Relaxed structures: Sc4GeAs2Se

The amount of Ti in Sc4GeAs2Se was varied, by putting it in place of one Sc atom (next to 3 As, 1 Ge and 2 Se) in cells of 32, 16 and 8 atoms. In each cell the atoms and the lattice relaxed.

Sc4GeAs2Se (P2/m), relaxed in PBEsol:
{"group": "P2/m", "cell": {"a": 6.631, "b": 3.813, "c": 6.661, "beta": 109.16}, "sites": [["As", "1e", 0.5, 0.5, 0], ["As", "1g", 0.5, 0, 0.5], ["Ge", "1a", 0, 0, 0], ["Sc", "2m", 0.2555, 0, 0.7576], ["Sc", "2n", 0.2525, 0.5, 0.2492], ["Se", "1f", 0, 0.5, 0.5]]}

Ti substituting for Sc (next to 3 As, 1 Ge and 2 Se) in Sc4GeAs2Se (P2/m), 6.25% Ti, relaxed in r2SCAN:
32
Lattice="4.4797 0 6.3387 -6.6802 7.7127 -0.001 -6.6802 -7.7127 -0.001" pbc="T T T"
As -10.012 -1.935 0
Ge 0 0 0.001
As -10.012 1.935 0
Sc -2.239 -3.821 1.514
Sc -8.922 0 1.517
Sc -2.229 0 1.538
Sc -2.239 3.821 1.514
Sc -5.547 -5.79 1.571
Sc -5.541 -1.939 1.572
Sc -5.541 1.939 1.572
Sc -5.547 5.79 1.571
As -4.439 -3.859 3.164
Se -7.784 -1.929 3.153
Se -1.078 -1.889 3.203
As -4.438 0 3.17
As 2.193 0 3.206
Se -7.784 1.929 3.153
Se -1.078 1.889 3.203
As -4.439 3.859 3.164
Sc -3.337 -5.794 4.763
Sc 0.029 -3.849 4.802
Sc -3.33 -1.94 4.758
Sc -6.639 0 4.814
Sc -3.33 1.94 4.758
Sc 0.029 3.849 4.802
Sc -3.337 5.794 4.763
Ti 0.024 0 4.904
Ge -2.204 -3.864 6.335
As 1.112 -1.879 6.305
Ge -2.136 0 6.301
As 1.112 1.879 6.305
Ge -2.204 3.864 6.335

Ti substituting for Sc (next to 3 As, 1 Ge and 2 Se) in Sc4GeAs2Se (P2/m), 6.25% Ti, relaxed in PBEsol:
32
Lattice="4.4217 0 6.2604 -6.5979 7.62 0.0019 -6.5979 -7.62 0.0019" pbc="T T T"
As -9.889 -1.914 0.005
Ge 0 0 0.001
As -9.889 1.914 0.005
Sc -2.214 -3.768 1.51
Sc -8.816 0 1.517
Sc -2.206 0 1.53
Sc -2.214 3.768 1.51
Sc -5.479 -5.72 1.564
Sc -5.476 -1.912 1.561
Sc -5.476 1.912 1.561
Sc -5.479 5.72 1.564
As -4.385 -3.812 3.128
Se -7.691 -1.908 3.119
As -4.384 0 3.132
Se -7.691 1.908 3.119
As -4.385 3.812 3.128
Se -1.064 -1.861 3.168
As 2.161 0 3.169
Se -1.064 1.861 3.168
Sc -3.298 -5.723 4.698
Sc 0.03 -3.803 4.731
Sc -3.291 -1.913 4.696
Sc -6.558 0 4.747
Sc -3.291 1.913 4.696
Sc 0.03 3.803 4.731
Sc -3.298 5.723 4.698
Ti 0.026 0 4.819
As 1.096 -1.858 6.228
Ge -2.119 0 6.229
As 1.096 1.858 6.228
Ge -2.178 -3.816 6.259
Ge -2.178 3.816 6.259

Ti substituting for Sc (next to 3 As, 1 Ge and 2 Se) in Sc4GeAs2Se (P2/m), 12.5% Ti, relaxed in r2SCAN:
16
Lattice="0 -7.691 0 6.6531 -3.8455 0.0064 -2.1864 3.8455 6.3126" pbc="T T T"
Ge 6.65 -3.845 0.007
Sc 4.418 -7.691 1.504
Sc 4.433 -3.845 1.529
Sc 1.131 -5.779 1.572
Sc 1.131 -1.912 1.572
As 2.232 -3.845 3.162
Se -1.077 -1.894 3.176
As 2.196 0 3.187
Se -1.077 1.894 3.176
Sc 3.341 -5.782 4.74
Sc 3.341 -1.909 4.74
Sc 0.027 -3.845 4.772
Ti 0.035 0 4.88
As 1.119 -1.888 6.284
Ge -2.126 0 6.273
As 1.119 1.888 6.284

Ti substituting for Sc (next to 3 As, 1 Ge and 2 Se) in Sc4GeAs2Se (P2/m), 12.5% Ti, relaxed in PBEsol:
16
Lattice="0 -7.6029 0 6.5708 -3.8015 0.0029 -2.1626 3.8015 6.2355" pbc="T T T"
Ge 6.57 -3.801 0.002
Sc 4.36 -7.603 1.496
Sc 4.374 -3.801 1.519
Sc 1.114 -5.71 1.558
Sc 1.114 -1.893 1.558
As 2.204 -3.801 3.12
Se -1.063 -1.867 3.141
As 2.162 0 3.15
Se -1.063 1.867 3.141
Sc 3.297 -5.712 4.674
Sc 0.027 -3.801 4.702
Sc 3.297 -1.891 4.674
Ti 0.042 0 4.794
As 1.102 -1.868 6.206
Ge -2.108 0 6.199
As 1.102 1.868 6.206

Ti substituting for Sc (next to 3 As, 1 Ge and 2 Se) in Sc4GeAs2Se (P2/m), 25% Ti, relaxed in r2SCAN:
8
Lattice="0 -3.8163 0 -6.601 0 -0.0228 2.1537 0 -6.2714" pbc="T T T"
Sc -0.061 0 -4.789
Sc -3.324 -1.908 -4.72
Se -5.491 -1.908 -3.117
As -2.262 0 -3.118
Sc -1.113 -1.908 -1.586
Ti -4.407 0 -1.471
As -3.339 -1.908 -0.068
Ge -6.548 0 -0.059

Ti substituting for Sc (next to 3 As, 1 Ge and 2 Se) in Sc4GeAs2Se (P2/m), 25% Ti, relaxed in PBEsol:
8
Lattice="0 -3.7694 0 -6.5266 0 -0.0202 2.1316 0 -6.1956" pbc="T T T"
Sc -3.285 -1.885 -4.658
Sc -0.059 0 -4.716
Se -5.425 -1.885 -3.072
As -2.238 0 -3.078
Sc -1.1 -1.885 -1.569
Ti -4.353 0 -1.473
As -3.301 -1.885 -0.067
Ge -6.477 0 -0.054
